Mg3HgSTe3 (Pmm2)

This crystal was modelled from Hg4STe3 (Pmm2; itself made from Hg2SSe by substitution) by replacing 75% of the Hg by Zn in an ordered pattern, then replacing Zn by Mg.

The geometry is from PBEsol (420 eV cutoff) under symmetry constraints. Single-point runs followed with the hybrid B3LYP and r2SCAN+SOC. Values from the machine-learned potential PET-OMat-S follow a separate relaxation.

Computing times, on virtual CPUs of a shared Intel Xeon (Granite Rapids) server
Method | k-points | One run
PBEsol | 7×3×5 | 86 s on 1 CPU
r2SCAN+SOC | 7×3×5 | 5.2 min on 2 CPUs
B3LYP | 4×2×3 | 3 min on 2 CPUs
PET-OMat-S | n/a | 1.4 s on 1 CPU
One run is the wall time to compute the 8-atom cell from scratch, at fixed geometry with those k-points, plus any analysis of its bands, orbitals and charges, which differs between methods.

The formation energy's elemental references include the S8 molecule.

The crystal is orthorhombic (Pmm2). Its primitive cell in POSCAR format:
Mg3HgSTe3
1.0
4.4514 0 0
0 8.9572 0
0 0 6.1862
S Te Mg Hg
1 3 3 1
Direct
0.5 0.5 0.9928
0.5 0 0.9891
0 0.7436 0.5025
0 0.2564 0.5025
0 0 0.254
0.5 0.7252 0.7693
0.5 0.2748 0.7693
0 0.5 0.2205

Hg has 2 S at 2.63 and 2 Te at 2.79 Å.

Band gap (eV): PBEsol gives 1.07, B3LYP gives 2.32, r2SCAN+SOC gives 1.40
Formation energy (eV/atom): PBEsol gives −0.715, PET-OMat-S gives −0.745
Volume per atom (Å³): PBEsol gives 30.83, PET-OMat-S gives 32.20
Bulk modulus (GPa): PBEsol gives 40, PET-OMat-S gives 36
Harmonic-mean electron mass (m_e): PBEsol gives 0.150
Harmonic-mean hole mass (m_e): PBEsol gives 0.31
Shear modulus (GPa): PBEsol gives 13, PET-OMat-S gives 13
Highest TO phonon at Γ (cm⁻¹): PBEsol gives 338, PET-OMat-S gives 328

In PBEsol the gap is direct; the valence edge is mainly Te p.

At 0 K, PBEsol finds no imaginary vibration at the zone centre.